Relaxed structures: Pd2Cu2Sn

Films of Pd2Cu2Sn were cut with (001), (010), (100) or (110) faces. Each has the bulk's composition, and bare surfaces. Indices refer to the conventional cell of the ordered crystal (C2/m). The in-plane lattice was held at the bulk's, and all atoms relaxed.

The (001) surface of Pd2Cu2Sn (C2/m), 13.6 Å film, relaxed in r2SCAN:
15
Lattice="4.5441 0.003 0 -1.7901 3.6115 0 0 0 25.8434" pbc="T T F"
Cu 2.271 3.375 6.863
Pd 1.816 0.9 7.503
Sn -0.413 2.045 8.376
Pd 1.853 3.168 9.387
Cu 1.357 0.673 10.308
Cu 3.542 1.755 11.015
Pd 1.221 2.855 12.048
Sn 0.788 0.391 12.922
Pd 3.109 1.541 13.795
Cu 0.789 2.64 14.828
Cu 0.219 0.109 15.535
Pd 2.477 1.228 16.456
Sn 0.199 2.348 17.468
Pd 2.514 3.495 18.341
Cu 2.059 1.021 18.98

The (001) surface of Pd2Cu2Sn (C2/m), 13.6 Å film, relaxed in PBEsol:
15
Lattice="4.5174 0.0045 0 -1.7783 3.5877 0 0 0 25.8434" pbc="T T F"
Cu 2.268 3.359 6.889
Pd 1.816 0.9 7.541
Sn -0.404 2.034 8.406
Pd 1.847 3.15 9.408
Cu 1.354 0.671 10.322
Cu 3.522 1.746 11.033
Pd 1.221 2.84 12.047
Sn 0.784 0.388 12.922
Pd 3.086 1.53 13.796
Cu 0.785 2.624 14.81
Cu 0.213 0.106 15.522
Pd 2.459 1.219 16.435
Sn 0.193 2.33 17.438
Pd 2.49 3.469 18.302
Cu 2.038 1.01 18.954

The (010) surface of Pd2Cu2Sn (C2/m), 8.0 Å film, relaxed in r2SCAN:
20
Lattice="6.3236 0.065 0 -0.6484 5.7783 0 0 0 18.9787" pbc="T T F"
Sn 2.838 2.922 6.256
Pd 0.423 1.717 6.523
Pd 5.252 4.126 6.523
Cu 4.296 0.648 6.684
Cu 1.379 5.195 6.684
Sn 0 0 8.448
Pd 2.474 1.291 8.476
Cu 4.892 2.381 8.511
Cu 0.783 3.462 8.511
Pd 3.201 4.552 8.476
Cu 4.269 0.606 10.467
Pd 0.364 1.631 10.503
Sn 2.838 2.922 10.53
Pd 5.311 4.213 10.503
Cu 1.406 5.238 10.467
Cu 4.865 2.338 12.295
Cu 0.81 3.505 12.295
Pd 2.414 1.204 12.456
Pd 3.261 4.639 12.456
Sn 0 0 12.723

The (010) surface of Pd2Cu2Sn (C2/m), 8.0 Å film, relaxed in PBEsol:
20
Lattice="6.2876 0.0637 0 -0.6455 5.7468 0 0 0 18.9787" pbc="T T F"
Sn 2.821 2.905 6.28
Pd 0.416 1.708 6.542
Pd 5.226 4.103 6.542
Cu 4.278 0.638 6.691
Cu 1.365 5.172 6.691
Sn 0 0 8.462
Pd 2.459 1.275 8.482
Cu 4.862 2.369 8.517
Cu 0.78 3.442 8.517
Pd 3.183 4.536 8.482
Cu 4.246 0.6 10.462
Pd 0.362 1.631 10.497
Sn 2.821 2.905 10.517
Pd 5.28 4.18 10.497
Cu 1.396 5.21 10.462
Cu 4.831 2.331 12.288
Cu 0.811 3.48 12.288
Pd 2.405 1.197 12.437
Pd 3.237 4.613 12.437
Sn 0 0 12.698

The (100) surface of Pd2Cu2Sn (C2/m), 12.6 Å film, relaxed in r2SCAN:
20
Lattice="5.8141 0 0 0 4.0308 0 0 0 24.807" pbc="T T F"
Cu 5.099 2.015 6.803
Pd 0.846 0 7.311
Sn 2.494 2.015 7.394
Pd 4.042 0 8.14
Cu 0.16 2.015 9.012
Cu 1.723 0 9.749
Pd 3.369 2.015 10.119
Sn 5.026 0 10.742
Pd 0.933 2.015 11.481
Cu 2.644 0 12.065
Cu 4.112 2.015 12.741
Pd 0.009 0 13.326
Sn 1.73 2.015 14.065
Pd 3.386 0 14.688
Cu 5.032 2.015 15.058
Cu 0.782 0 15.795
Pd 2.714 2.015 16.667
Sn 4.262 0 17.413
Pd 0.096 2.015 17.496
Cu 1.657 0 18.004

The (100) surface of Pd2Cu2Sn (C2/m), 12.6 Å film, relaxed in PBEsol:
20
Lattice="5.7826 0 0 0 4.0042 0 0 0 24.807" pbc="T T F"
Cu 5.07 2.002 6.827
Pd 0.832 0 7.344
Sn 2.479 2.002 7.417
Pd 4.023 0 8.168
Cu 0.149 2.002 9.033
Cu 1.715 0 9.765
Pd 3.348 2.002 10.127
Sn 4.998 0 10.753
Pd 0.933 2.002 11.488
Cu 2.626 0 12.07
Cu 4.093 2.002 12.737
Pd 0.004 0 13.319
Sn 1.721 2.002 14.054
Pd 3.371 0 14.68
Cu 5.004 2.002 15.042
Cu 0.787 0 15.774
Pd 2.696 2.002 16.638
Sn 4.24 0 17.39
Pd 0.104 2.002 17.463
Cu 1.649 0 17.98

The (110) surface of Pd2Cu2Sn (C2/m), 10.1 Å film, relaxed in r2SCAN:
15
Lattice="4.5441 0.0265 0 -1.2618 4.7728 0 0 0 22.4774" pbc="T T F"
Pd 0.462 1.96 6.682
Cu 3.17 3.746 7.42
Sn 2.748 1.033 7.593
Cu 0.924 3.458 8.66
Pd 0.564 0.694 9.216
Pd 3.181 2.749 9.83
Cu 2.806 0.193 10.645
Sn 0.973 2.368 11.239
Cu -0.86 4.542 11.832
Pd 3.309 2.013 12.647
Pd 1.383 4.041 13.262
Cu 1.022 1.277 13.817
Sn -0.801 3.702 14.885
Cu 3.321 1.016 15.057
Pd 1.485 2.775 15.796

The (110) surface of Pd2Cu2Sn (C2/m), 10.1 Å film, relaxed in PBEsol:
15
Lattice="4.5174 0.0273 0 -1.2533 4.7463 0 0 0 22.4774" pbc="T T F"
Pd 0.458 1.927 6.71
Cu 3.166 3.73 7.43
Sn 2.73 1.026 7.629
Cu 0.919 3.43 8.671
Pd 0.551 0.685 9.235
Pd 3.166 2.742 9.838
Cu 2.79 0.195 10.646
Sn 0.968 2.355 11.239
Cu -0.854 4.515 11.831
Pd 3.288 1.995 12.64
Pd 1.385 4.025 13.242
Cu 1.017 1.279 13.807
Sn -0.794 3.683 14.849
Cu 3.287 1.006 15.048
Pd 1.478 2.782 15.768
